Relaxed structures: TaCo3

Films of TaCo3 with (311) faces were cut to different thicknesses. Each has the bulk's composition, and bare surfaces. The in-plane lattice was held at the bulk's, and all atoms relaxed.

The (311) surface of TaCo3 (Pm-3m), 4.3 Å film, spin-polarized, relaxed in PBEsol:
16
Lattice="5.0759 0 0 -2.538 8.4175 0 0 0 16.2466" pbc="T T F"
Co 1.204 2.001 6.551
Co 3.872 2.001 6.551
Ta 0 5.99 6.911
Co 2.538 6.346 7.133
Co -1.208 8.244 7.269
Co 1.208 8.244 7.269
Ta 2.538 3.929 7.477
Co 0 3.723 7.691
Co 2.538 1.633 8.556
Ta 0 1.428 8.77
Co -1.208 5.53 8.977
Co 1.208 5.53 8.977
Co 2.538 7.428 9.113
Ta 0 7.784 9.335
Co 1.334 3.356 9.696
Co 3.742 3.356 9.696

The (311) surface of TaCo3 (Pm-3m), 5.4 Å film, spin-polarized, relaxed in PBEsol:
20
Lattice="5.0759 0 0 -2.538 8.4175 0 0 0 17.3288" pbc="T T F"
Co 1.273 1.807 6.573
Co 3.803 1.807 6.573
Ta 0 6.032 6.6
Co 2.538 6.279 6.684
Ta 2.538 3.818 7.545
Co 0 3.817 7.555
Co -1.217 8.037 7.557
Co 1.217 8.037 7.557
Ta 0 1.53 8.664
Co 2.538 1.53 8.664
Co -1.269 5.739 8.664
Co 1.269 5.739 8.664
Co 1.321 3.441 9.772
Co 3.755 3.441 9.772
Ta 0 7.66 9.783
Co 2.538 7.662 9.774
Co 0 5.199 10.645
Ta 2.538 5.446 10.728
Co 1.273 1.254 10.756
Co 3.803 1.254 10.756

The (311) surface of TaCo3 (Pm-3m), 6.5 Å film, spin-polarized, relaxed in PBEsol:
24
Lattice="5.0759 0 0 -2.538 8.4175 0 0 0 18.411" pbc="T T F"
Co 1.245 1.814 6.607
Co 3.831 1.814 6.607
Ta 0 6.016 6.647
Co 2.538 6.298 6.684
Ta 2.538 3.868 7.466
Co -1.256 8.08 7.5
Co 1.256 8.08 7.5
Co 0 3.783 7.569
Co 2.538 1.597 8.673
Co -1.271 5.694 8.667
Co 1.271 5.694 8.667
Ta 0 1.506 8.776
Ta 0 7.677 9.635
Co 1.271 3.488 9.744
Co 3.805 3.488 9.744
Co 2.538 7.585 9.738
Co 0 5.4 10.842
Co 1.256 1.103 10.911
Co 3.82 1.103 10.911
Ta 2.538 5.315 10.945
Co 2.538 2.885 11.727
Ta 0 3.167 11.764
Co -1.245 7.369 11.804
Co 1.245 7.369 11.804
